Crystal record: Pt2SiGe3 (Cm)

Pt2SiGe3 was derived from Sn2SiGe3 (Cm; itself made from Sn by substitution) by replacing Sn by Pt.

Method
We optimised the atoms and lattice with plane-wave PBEsol in GPAW, keeping the symmetry.

Computing times, on virtual CPUs of a shared server
Method | k-points | One run
PBEsol (GPAW) | 10×10×8 | 3.2 min on 8 CPUs
One run is the wall time to compute the 6-atom cell from scratch, at fixed geometry with those k-points, plus any analysis of its bands, orbitals and charges, which differs between methods.

The cell's proportions changed by 40% as it relaxed. A machine-learned potential finds that this structure, once disturbed, distorts and gains at least 93 meV per atom. The density of states is a broadened average over interpolated bands, and can be 20% or more from the value at the Fermi level itself.

Structure
data_Pt2SiGe3
_symmetry_space_group_name_H-M 'Cm'
_symmetry_Int_Tables_number 8
_cell_length_a 13.413
_cell_length_b 3.941
_cell_length_c 4.535
_cell_angle_alpha 90
_cell_angle_beta 102.8
_cell_angle_gamma 90
loop_
_atom_site_label
_atom_site_fract_x
_atom_site_fract_y
_atom_site_fract_z
Si1 0.5232 0 0.7734
Ge1 0.8334 0 0.0413
Ge2 0.6667 0 0.1923
Ge3 0.1574 0 0.5045
Pt1 0.9738 0 0.5075
Pt2 0.3455 0 0.7309

Properties
Formation energy (eV/atom): PBEsol gives −0.095
Volume per atom (Å³): PBEsol gives 19.48
Density of states at E_F (states/eV per atom): PBEsol gives 0.35

It has no band gap in PBEsol, and the states at the Fermi level are mainly Pt d and Ge p. The machine-learned potential PET-OMat-S has no result, as it relaxes the crystal to another structure.